Orthorhombic In4GaSbAs4 from first principles

In4GaSbAs4 was built from In4GaSb5 (Imm2; itself made from GaAl4Sb5 by substitution) by replacing 80% of the Sb by As in an ordered pattern.

Structure relaxed by PBEsol in the program VASP. Relaxed separately: the machine-learned potential MACE-MPA-0+D3(BJ).

Computing times, on virtual CPUs of a shared server
Method | k-points | One run
PBEsol (VASP) | 5×5×5 | not given
r2SCAN+D3(BJ) (GPAW) | 5×5×5 | 28 min on 4 CPUs
HSE03 (VASP) | 3×3×3 | not given
MACE-MPA-0+D3(BJ) | n/a | under 1 s on 1 CPU
One run is the wall time to compute the 10-atom cell from scratch, at fixed geometry with those k-points, plus any analysis of its bands, orbitals and charges, which differs between methods.

Formation energy (eV/atom): PBEsol gives −0.179, MACE-MPA-0+D3(BJ) gives −0.169
Volume per atom (Å³): PBEsol gives 28.27, MACE-MPA-0+D3(BJ) gives 28.63
Bulk modulus (GPa): MACE-MPA-0+D3(BJ) gives 56

It has no band gap in PBEsol.

At 0 K, MACE-MPA-0+D3(BJ) finds no imaginary vibration in a supercell of 80 atoms.

Orthorhombic, Imm2 (No. 44), with a = 4.322 Å, b = 21.477 Å, c = 6.091 Å
Ga 2a (0, 0, 0.027)
In 4d (0, 0.3971, 0.994), 4d (0, 0.1968, 0.991)
Sb 2b (0, 1/2, 0.279)
As 4d (0, 0.0968, 0.245), 4d (0, 0.2970, 0.243)

Ga has 2 As at 2.46 and 2 Sb at 2.64 Å.